Relaxed structures: Al8PAs5Sb2

One point defect at a time was put into Al8PAs5Sb2: Al vacancy (site 3 of 8); Al vacancy (site 4 of 8); Al vacancy (site 5 of 8). The perfect cell has 32 atoms. Its lattice was held, and the atoms relaxed.

Al8PAs5Sb2 (Cm), relaxed in r2SCAN:
{"group": "Cm", "cell": {"a": 26.806, "b": 4.083, "c": 7.079, "beta": 95.14}, "sites": [["Al", "2a", 0.1214, 0, 0.3878], ["Al", "2a", 0.1295, 0.5, 0.8639], ["Al", "2a", 0.2549, 0, 0.7639], ["Al", "2a", 0.2559, 0.5, 0.2375], ["Al", "2a", 0.3732, 0.5, 0.6156], ["Al", "2a", 0.3745, 0, 0.1331], ["Al", "2a", 0.4928, 0.5, 0.9948], ["Al", "2a", 0.4984, 0, 0.5034], ["As", "2a", 0.0914, 0.5, 0.5353], ["As", "2a", 0.2224, 0.5, 0.9043], ["As", "2a", 0.3466, 0, 0.7849], ["As", "2a", 0.4657, 0.5, 0.6507], ["As", "2a", 0.4665, 0, 0.1607], ["P", "2a", 0.3454, 0.5, 0.2785], ["Sb", "2a", 0.0916, 0, 0.0274], ["Sb", "2a", 0.2201, 0, 0.4081]]}

Al8PAs5Sb2 (Cm), relaxed in r2SCAN+D3(BJ)-ATM:
{"group": "Cm", "cell": {"a": 26.694, "b": 4.07, "c": 7.049, "beta": 95.08}, "sites": [["Al", "2a", 0.1213, 0, 0.3879], ["Al", "2a", 0.1295, 0.5, 0.8639], ["Al", "2a", 0.2549, 0, 0.764], ["Al", "2a", 0.2559, 0.5, 0.2374], ["Al", "2a", 0.3731, 0.5, 0.6155], ["Al", "2a", 0.3745, 0, 0.1332], ["Al", "2a", 0.4927, 0.5, 0.9947], ["Al", "2a", 0.4983, 0, 0.5034], ["As", "2a", 0.0913, 0.5, 0.5354], ["As", "2a", 0.2225, 0.5, 0.9041], ["As", "2a", 0.3467, 0, 0.7849], ["As", "2a", 0.4656, 0.5, 0.6506], ["As", "2a", 0.4666, 0, 0.1608], ["P", "2a", 0.3454, 0.5, 0.2785], ["Sb", "2a", 0.0915, 0, 0.0274], ["Sb", "2a", 0.22, 0, 0.4082]]}

A neutral Al vacancy (site 3 of 8) in Al8PAs5Sb2 (Cm), 32-atom cell, spin-polarized, relaxed in r2SCAN:
31
Lattice="-0.6286 -4.083 7.0513 -0.6286 4.083 7.0513 -13.4031 -2.0415 0.0099" pbc="T T T"
Al -13.161 -2.044 0.08
As -12.537 -2.047 2.453
As -2.728 -2.034 3.265
Al -13.607 -0.06 3.468
Sb -6.293 -0.012 4.177
Al -3.651 -0.004 4.311
P -9.704 -2.04 5.297
Al -7.385 2.045 5.383
Al -7.378 -2.042 5.46
As -13.064 -4.09 5.894
As -13.049 0.006 5.901
Al -10.624 -4.089 6.105
Al -10.613 0.016 6.103
Sb -3.036 -4.087 6.86
Sb -3.051 0.004 6.852
Al -13.809 -2.04 7.081
As -6.669 2.044 7.728
As -6.607 -2.044 7.79
Al -4.158 -2.044 8.047
Al -4.207 2.045 8.018
As -10.092 -4.04 8.521
As -10.081 -0.052 8.519
Al -7.677 -4.088 8.713
Al -7.665 0.008 8.718
As -13.359 -2.043 9.513
Al -10.912 -2.043 9.75
As -3.335 -2.051 10.345
Al -14.252 0.056 10.509
Sb -6.899 0.014 11.235
Al -4.249 0.002 11.363
P -10.367 -2.035 12.123

A neutral Al vacancy (site 3 of 8) in Al8PAs5Sb2 (Cm), 32-atom cell, spin-polarized, relaxed in PBEsol (doubtful):
31
Lattice="-0.6238 -4.0784 7.036 -0.6238 4.0784 7.036 -13.3749 -2.0392 0.0033" pbc="T T T"
As -12.445 -2.023 2.424
As -2.698 -2.022 3.256
Al -13.562 -4.009 3.432
Al -13.558 -0.048 3.445
Sb -6.274 -0.023 4.158
Al -3.636 -0.002 4.306
P -9.707 -2.05 5.176
Al -7.392 -2.054 5.426
Al -7.369 2.039 5.364
As -13.018 -4.076 5.864
As -13.002 0.007 5.875
Al -10.567 -4.082 6.099
Al -10.549 -0.012 6.121
Sb -3.042 -0.004 6.847
Sb -3.021 -4.073 6.858
Al -13.768 -2.034 7.058
Al -13.734 2.045 7.093
As -6.653 2.033 7.709
As -6.648 -2.053 7.775
Al -4.185 -2.041 8.031
Al -4.192 2.041 8.001
As -10.143 -4.146 8.555
As -10.124 0.087 8.582
Al -7.712 -4.115 8.692
Al -7.695 0.013 8.695
As -13.298 -2.03 9.483
Al -10.839 -2.032 9.709
As -3.313 -2.051 10.317
Sb -6.861 0.009 11.198
Al -4.211 0.006 11.34
P -10.341 -2.045 12.097

A neutral Al vacancy (site 4 of 8) in Al8PAs5Sb2 (Cm), 32-atom cell, relaxed in r2SCAN:
31
Lattice="-0.6286 -4.083 7.0513 -0.6286 4.083 7.0513 -13.4031 -2.0415 0.0099" pbc="T T T"
Al -13.197 -2.044 0.088
As -12.678 -2.039 2.516
Al -10.211 -2.045 2.849
As -2.721 -2.07 3.206
Al -13.677 -0.005 3.53
Al -13.623 -4.086 3.568
Sb -6.58 0.013 3.612
Al -3.791 -0.012 4.047
P -9.708 -2.049 5.224
Al -7.332 -1.976 5.376
Al -7.337 1.989 5.369
As -13.032 0.004 5.949
As -12.936 -4.092 6.019
Al -10.581 0.002 6.229
Al -10.436 -4.082 6.341
Sb -3.136 -0.012 6.632
Sb -3.05 -4.086 6.845
Al -13.877 -2.048 7.065
As -6.652 -2.04 7.733
As -6.645 2.06 7.725
Al -4.227 -2.006 7.933
Al -4.213 1.989 7.935
As -10.042 0.003 8.676
Al -7.564 0.011 8.691
As -9.839 -4.081 8.889
As -13.352 -2.052 9.515
Al -10.865 -2.036 9.881
As -3.386 -2.021 10.248
Sb -6.908 0.011 11.229
Al -4.276 0 11.349
P -10.347 -2.029 12.262

A neutral Al vacancy (site 4 of 8) in Al8PAs5Sb2 (Cm), 32-atom cell, relaxed in PBEsol:
31
Lattice="-0.6238 -4.0784 7.036 -0.6238 4.0784 7.036 -13.3749 -2.0392 0.0033" pbc="T T T"
Al -13.162 -2.039 0.078
As -12.64 -2.038 2.5
Al -10.169 -2.027 2.808
As -2.708 -2.059 3.208
Al -13.638 -0.008 3.514
Sb -6.52 0.014 3.484
Al -3.797 -0.013 4.072
P -9.667 -2.037 5.183
Al -7.291 -1.934 5.392
Al -7.297 1.945 5.38
As -13.004 0 5.928
As -12.912 -4.085 5.98
Al -10.546 0.001 6.194
Al -10.412 -4.076 6.295
Sb -3.129 -0.011 6.646
Sb -3.043 -4.077 6.835
Al -13.841 -2.049 7.054
As -6.691 -2.13 7.797
As -6.683 2.143 7.783
Al -4.255 -2.006 7.948
Al -4.241 1.993 7.948
As -10.01 0.004 8.639
Al -7.531 0.009 8.654
As -9.821 -4.073 8.793
As -13.308 -2.052 9.492
Al -10.819 -2.047 9.828
As -3.367 -2.025 10.241
Al -14.212 -0.004 10.583
Sb -6.899 0.011 11.208
Al -4.265 0.002 11.326
P -10.302 -2.035 12.208

A neutral Al vacancy (site 4 of 8) in Al8PAs5Sb2 (Cm), 32-atom cell, relaxed in r2SCAN+D3(BJ)-ATM:
31
Lattice="-0.6225 -4.0696 7.0214 -0.6225 4.0696 7.0214 -13.347 -2.0348 0.0032" pbc="T T T"
Al -13.14 -2.037 0.083
As -12.62 -2.032 2.502
Al -10.164 -2.041 2.839
As -2.703 -2.065 3.186
Al -13.619 -0.006 3.51
Al -13.559 -4.073 3.551
Sb -6.559 0.016 3.554
Al -3.779 -0.014 4.013
P -9.663 -2.042 5.204
Al -7.299 1.975 5.342
Al -7.293 -1.961 5.352
As -12.978 0.003 5.919
As -12.873 -4.078 5.993
Al -10.535 0.001 6.203
Al -10.379 -4.068 6.319
Sb -3.132 -0.013 6.591
Sb -3.031 -4.072 6.816
Al -13.823 -2.042 7.028
As -6.631 -2.051 7.708
As -6.623 2.073 7.699
Al -4.212 -2.001 7.893
Al -4.197 1.982 7.896
As -9.994 0.003 8.639
Al -7.522 0.012 8.643
As -9.781 -4.068 8.858
As -13.293 -2.046 9.468
Al -10.815 -2.028 9.839
As -3.366 -2.013 10.199
Sb -6.873 0.012 11.176
Al -4.249 0 11.298
P -10.298 -2.023 12.211

A neutral Al vacancy (site 5 of 8) in Al8PAs5Sb2 (Cm), 32-atom cell, spin-polarized, relaxed in r2SCAN:
31
Lattice="-0.6286 -4.083 7.0513 -0.6286 4.083 7.0513 -13.4031 -2.0415 0.0099" pbc="T T T"
As -12.703 -2.06 2.486
Al -10.245 -2.046 2.708
As -2.704 -2.038 3.35
Al -13.667 -4.083 3.587
Sb -6.269 0.024 4.125
Al -3.622 0.027 4.319
P -9.719 -2.05 5.092
Al -7.352 -2.047 5.384
Al -7.405 2.046 5.464
As -13.025 -0.003 5.92
As -13.053 -4.082 5.998
Al -10.583 0.001 6.12
Al -10.599 -4.085 6.154
Sb -3.123 -4.377 6.926
Sb -3.131 0.298 6.926
Al -13.885 -2.009 7.109
Al -13.874 2.007 7.111
As -6.647 -2.043 7.724
As -6.48 2.041 7.681
Al -4.172 -2.042 7.961
Al -7.587 -4.171 8.631
As -10.043 -4.081 8.59
As -10.051 -0.002 8.567
Al -7.593 0.086 8.624
As -13.338 -2.022 9.531
Al -10.881 -2.037 9.755
As -3.351 -2.041 10.281
Al -14.277 -4.083 10.554
Sb -6.893 -0.025 11.168
Al -4.247 -0.024 11.369
P -10.381 -2.033 12.129

A neutral Al vacancy (site 5 of 8) in Al8PAs5Sb2 (Cm), 32-atom cell, spin-polarized, relaxed in PBEsol:
31
Lattice="-0.6238 -4.0784 7.036 -0.6238 4.0784 7.036 -13.3749 -2.0392 0.0033" pbc="T T T"
As -12.678 -2.059 2.471
Al -10.222 -2.041 2.697
As -2.73 -2.042 3.142
Al -13.675 -4.085 3.541
Sb -6.219 0.026 4.118
Al -3.553 -0.028 4.353
P -9.707 -2.049 5.078
Al -7.339 -2.044 5.367
Al -7.379 2.047 5.446
As -13.018 -0.008 5.909
As -13.074 -4.086 5.96
Al -10.607 -4.082 6.122
Al -10.569 0 6.101
Sb -3.177 -4.433 6.992
Sb -3.18 0.358 6.998
Al -13.9 -2.019 7.085
Al -13.886 1.998 7.094
As -6.602 -2.033 7.711
As -6.382 2.06 7.658
Al -4.111 -2.042 7.939
As -10.006 0.009 8.541
Al -7.557 -4.159 8.6
As -10.017 -4.079 8.554
Al -7.54 0.099 8.592
As -13.298 -2.021 9.495
Al -10.838 -2.033 9.725
As -3.348 -2.043 10.294
Al -14.249 -4.078 10.526
Sb -6.836 -0.021 11.145
Al -4.174 0.018 11.383
P -10.355 -2.03 12.102

A neutral Al vacancy (site 5 of 8) in Al8PAs5Sb2 (Cm), 32-atom cell, spin-polarized, relaxed in r2SCAN+D3(BJ)-ATM:
31
Lattice="-0.6225 -4.0696 7.0214 -0.6225 4.0696 7.0214 -13.347 -2.0348 0.0032" pbc="T T T"
As -12.648 -2.054 2.471
Al -10.2 -2.039 2.692
As -2.698 -2.033 3.299
Al -13.615 -4.07 3.563
Sb -6.238 0.025 4.106
Al -3.597 0.02 4.301
P -9.679 -2.045 5.067
Al -7.32 -2.041 5.357
Al -7.37 2.04 5.442
As -12.97 -0.002 5.889
As -13.008 -4.068 5.967
Al -10.559 -4.071 6.123
Al -10.536 0.001 6.089
Sb -3.117 -4.378 6.906
Sb -3.124 0.312 6.907
Al -13.828 -2 7.075
Al -13.819 1.999 7.077
As -6.423 2.035 7.648
As -6.615 -2.037 7.69
Al -4.148 -2.035 7.924
As -9.996 -4.069 8.547
As -10.002 -0.001 8.525
Al -7.548 -4.161 8.588
Al -7.552 0.089 8.58
As -13.275 -2.015 9.486
Al -10.825 -2.03 9.709
As -3.331 -2.035 10.237
Al -14.211 -4.069 10.502
Sb -6.855 -0.026 11.118
Al -4.216 -0.019 11.32
P -10.333 -2.025 12.076
